Relaxed structures: MgCd7S8

In MgCd7S8, one Cd atom in 14 (site 2 of 3) was replaced by Ag or Hg. All runs used one cell of 32 atoms, in which the atoms and the lattice relaxed.

Ag substituting for Cd (site 2 of 3) in MgCd7S8 (P3m1), 1 in 14, spin-polarized, relaxed in r2SCAN (VASP):
32
Lattice="8.2566 -0.0014 0.0034 -4.1295 7.1497 -0.0034 0.0055 -0.0032 13.5228" pbc="T T T"
Cd -0.009 2.355 0.026
Cd 4.135 2.378 0.01
Ag -2.097 5.977 0.02
Cd 2.083 5.979 0.026
S -0.001 2.309 2.572
S 4.14 2.376 2.55
S -2.122 5.991 2.557
S 2.127 5.995 2.572
Cd -2.047 3.606 3.382
Cd 2.058 3.577 3.372
Mg -4.109 7.138 3.382
Cd -0.019 7.118 3.382
S 0.002 -0.001 5.841
S -2.051 3.574 5.938
S 2.061 3.576 5.928
S 0.006 7.137 5.938
Cd 0.006 2.358 6.784
Cd 4.131 2.38 6.767
Cd -2.082 5.968 6.774
Cd 2.088 5.964 6.784
S 0.003 2.313 9.337
S 4.133 2.379 9.316
S -2.123 5.991 9.328
S 2.125 5.989 9.337
Mg 8.259 -0.003 10.153
Cd -2.051 3.583 10.156
Cd 2.057 3.578 10.15
Cd -0.001 7.133 10.156
S -4.113 7.14 12.598
S -2.052 3.609 12.703
S 2.061 3.576 12.704
S -0.025 7.121 12.703

Ag substituting for Cd (site 2 of 3) in MgCd7S8 (P3m1), 1 in 14, spin-polarized, relaxed in PBEsol (VASP):
32
Lattice="8.1954 -0.0067 0.0022 -4.1035 7.0941 -0.0022 0.0035 -0.002 13.4034" pbc="T T T"
Cd -0.02 2.337 0.013
Cd 4.108 2.353 0.004
Ag -2.078 5.925 0.017
Cd 2.058 5.937 0.013
S -0.006 2.307 2.54
S 4.106 2.354 2.526
S -2.1 5.937 2.513
S 2.091 5.939 2.54
Cd 2.041 3.547 3.338
Mg -4.082 7.082 3.346
Cd -2.036 3.579 3.351
Cd -0.026 7.061 3.351
S -4.099 7.091 5.802
S -2.039 3.546 5.883
S 2.045 3.544 5.873
S 0.002 7.08 5.883
Cd 0.004 2.342 6.724
Cd 4.098 2.359 6.709
Cd -2.066 5.918 6.72
Cd 2.065 5.913 6.724
S 4.099 2.358 9.235
S -2.099 5.937 9.246
S -0.002 2.308 9.252
S 2.092 5.935 9.252
Mg 0.003 -0.002 10.075
Cd 2.04 3.547 10.064
Cd -2.04 3.554 10.078
Cd -0.006 7.077 10.078
S -4.076 7.078 12.519
S 2.043 3.546 12.594
S -2.044 3.594 12.599
S -0.043 7.06 12.599

Hg substituting for Cd (site 2 of 3) in MgCd7S8 (P3m1), 1 in 14, relaxed in r2SCAN (VASP):
32
Lattice="8.2981 0 0.0005 -4.1491 7.1864 -0.0005 0.0008 -0.0005 13.4856" pbc="T T T"
Cd 0.002 2.377 0.021
Cd 4.144 2.398 0
Hg -2.102 6.005 0.03
Cd 2.091 5.996 0.021
S 4.15 2.395 2.548
S 0.003 2.324 2.573
S -2.132 6.022 2.601
S 2.137 6.022 2.573
Mg 8.295 0.002 3.377
Cd -2.063 3.591 3.374
Cd 2.066 3.598 3.373
Cd 0.008 7.177 3.374
S 0 0 5.829
S -2.064 3.595 5.928
S 2.067 3.598 5.926
S 0.003 7.177 5.928
Cd 4.149 2.395 6.742
Cd 0.002 2.371 6.761
Cd -2.094 6 6.755
Cd 2.097 5.999 6.761
S 0.002 2.324 9.314
S 4.149 2.395 9.29
S -2.135 6.023 9.308
S 2.137 6.023 9.314
Cd -2.063 3.601 10.107
Cd 2.065 3.599 10.113
Mg -4.146 7.185 10.112
Cd -0.001 7.172 10.107
S 8.279 0.011 12.566
S -2.067 3.585 12.66
S 2.065 3.599 12.667
S 0.011 7.184 12.66

Hg substituting for Cd (site 2 of 3) in MgCd7S8 (P3m1), 1 in 14, relaxed in PBEsol (VASP):
32
Lattice="8.2335 0.0002 0.0003 -4.1166 7.1305 -0.0003 0.0005 -0.0003 13.387" pbc="T T T"
Cd 0 2.364 0.019
Cd 4.113 2.379 0.002
Cd 2.069 5.948 0.019
Hg -2.083 5.956 0.029
S 0.002 2.321 2.548
S 4.117 2.377 2.529
S 2.108 5.968 2.548
S -2.103 5.968 2.576
Cd 2.051 3.57 3.349
Mg 8.23 0.002 3.353
Cd -2.048 3.563 3.352
Cd 0.008 7.123 3.352
S 0 0 5.805
S -2.05 3.566 5.883
S 2.053 3.569 5.88
S 0.003 7.123 5.883
Cd 0.003 2.358 6.711
Cd 4.117 2.377 6.696
Cd 2.076 5.95 6.711
Cd -2.073 5.95 6.705
S 0.003 2.32 9.24
S 4.117 2.377 9.222
S -2.104 5.969 9.236
S 2.109 5.968 9.24
Cd -2.047 3.571 10.035
Cd 2.05 3.57 10.042
Mg -4.113 7.128 10.038
Cd 0.001 7.118 10.035
S 8.214 0.011 12.491
S -2.053 3.559 12.565
S 2.051 3.57 12.573
S 0.008 7.13 12.565
